Computed properties of VFe6Co5 (Cmmm)

The starting structure is that of CoFe (Pm-3m), with 1/6 of the Co replaced by V in one ordered arrangement.

Method
PBE: plane-wave DFT (GPAW), gave the structure

Computing times, on virtual CPUs of a shared server
Method | k-points | One run
PBE (GPAW) | 6×6×11 | 12 min on 8 CPUs
One run is the wall time to compute the 12-atom cell from scratch, at fixed geometry with those k-points, plus any analysis of its bands, orbitals and charges, which differs between methods.

The spins were started parallel, and another order may lie lower. The k-mesh alone can make changes of about 3% in the density of states, so its trend here is hardly resolved.

Structure
data_VFe6Co5
_symmetry_space_group_name_H-M 'Cmmm'
_symmetry_Int_Tables_number 65
_cell_length_a 5.686
_cell_length_b 17.067
_cell_length_c 2.891
_cell_angle_alpha 90
_cell_angle_beta 90
_cell_angle_gamma 90
loop_
_atom_site_label
_atom_site_fract_x
_atom_site_fract_y
_atom_site_fract_z
V1 0 0.5 0.5
Fe1 0.25 0.25 0
Fe2 0.2479 0.084 0
Co1 0 0.3329 0.5
Co2 0 0.1677 0.5
Co3 0 0 0.5

Properties
Property | PBE

The machine-learned potential SevenNet-0 has no result, as it relaxes the parent to another structure.